Relaxed structures: PtAg3

Biaxial strain was applied to PtAg3 in the (001) plane. Positive strain is tensile. The atoms and the rest of the lattice relaxed, so that the only stress is the imposed one.

PtAg3 (Pm-3m), +0.75% biaxial strain in the (001) plane, relaxed in PBEsol (VASP):
{"group": "P4/mmm", "cell": {"a": 4.038, "c": 3.964}, "sites": [["Ag", "1c", 0.5, 0.5, 0], ["Ag", "2e", 0, 0.5, 0.5], ["Pt", "1a", 0, 0, 0]]}

PtAg3 (Pm-3m), +1.5% biaxial strain in the (001) plane, relaxed in PBEsol (VASP):
{"group": "P4/mmm", "cell": {"a": 4.068, "c": 3.918}, "sites": [["Ag", "1c", 0.5, 0.5, 0], ["Ag", "2e", 0, 0.5, 0.5], ["Pt", "1a", 0, 0, 0]]}

PtAg3 (Pm-3m), +2.25% biaxial strain in the (001) plane, relaxed in PBEsol (VASP):
{"group": "P4/mmm", "cell": {"a": 4.098, "c": 3.869}, "sites": [["Ag", "1c", 0.5, 0.5, 0], ["Ag", "2e", 0, 0.5, 0.5], ["Pt", "1a", 0, 0, 0]]}

PtAg3 (Pm-3m), +2.25% biaxial strain in the (001) plane, other dimensions held, relaxed in PBEsol (VASP):
{"group": "P4/mmm", "cell": {"a": 4.098, "c": 4.008}, "sites": [["Ag", "1c", 0.5, 0.5, 0], ["Ag", "2e", 0, 0.5, 0.5], ["Pt", "1a", 0, 0, 0]]}
